Sr2Co3Ge (R-3m)

This crystal was modelled from Sr2Pd3Ge (R-3m) by replacing Pd by Co.

How was it computed?
The DFT code relaxed the cell in PBEsol, with the DFT code's soft PAW datasets, plane waves to 420 eV, Gaussian smearing of 0.1 eV. A copy was also relaxed with the machine-learned potential MACE-MPA-0 and r2SCAN.

Computing times, on virtual CPUs of a shared AMD EPYC server
Method | k-points | One run
PBEsol | 8×8×8 | 58 s on 1 CPU
r2SCAN | 8×8×8 | 58 s on 1 CPU
HSE06 | 7×7×7 | 67 s on 8 CPUs
MACE-MPA-0 | n/a | under 1 s on 1 CPU
PBEsol+DMFT (w2dynamics) | 10×10×10 | not given
One run is the wall time to compute the 6-atom cell from scratch, at fixed geometry with those k-points, plus any analysis of its bands, orbitals and charges, which differs between methods. DMFT's k-points and times are for primitive cells, which can have fewer atoms, and one run covers its bands and all the iterations of its loop.

A machine-learned potential finds that this structure, once disturbed, distorts and gains at least 84 meV per atom. The density of states is a broadened average over interpolated bands, and can be 20% or more from the value at the Fermi level itself. Bulk Sr2Co3Ge was computed with parallel spins. At its relaxed geometry under PBEsol, one antiparallel start ends within 15 meV per magnetic atom, so the true order is left open.

Where are the atoms?
Trigonal, R-3m (No. 166, hexagonal axes), with a = 5.321 Å, c = 12.374 Å
Ge 3a (0, 0, 0)
Sr 6c (0, 0, 0.3758)
Co 9d (0, 1/2, 1/2)

What is known of its stability?
At 0 K, PBEsol finds it unstable, with imaginary vibration at the zone centre (down to 74i cm⁻¹), though r2SCAN finds no imaginary vibration at the zone centre. In PBEsol it is unstable against its elements.

What does the calculation predict?
Formation energy (eV/atom): PBEsol gives 0.132, MACE-MPA-0 gives 0.120
Spin moment per atom (μB): PBEsol gives 0.37, r2SCAN gives 0.75
Volume per atom (Å³): PBEsol gives 16.86, MACE-MPA-0 gives 18.03
Bulk modulus (GPa): PBEsol gives 79, MACE-MPA-0 gives 73
Density of states at E_F (states/eV per atom): PBEsol gives 1.20, r2SCAN gives 0.59
Shear modulus (GPa): PBEsol gives 26, MACE-MPA-0 gives 29
Debye temperature from elasticity (K): PBEsol gives 251, MACE-MPA-0 gives 266

It has no band gap in PBEsol, and the states at the Fermi level are mainly Co d. Dynamical mean-field theory (PBEsol+DMFT in w2dynamics; U = 7.3 eV and J = 0.88 eV on Co d) describes the paramagnet at 600 K. Such results depend on U and J. The paramagnet is a Fermi liquid. It has a mass enhancement of 2.0 and no large unscreened d moment.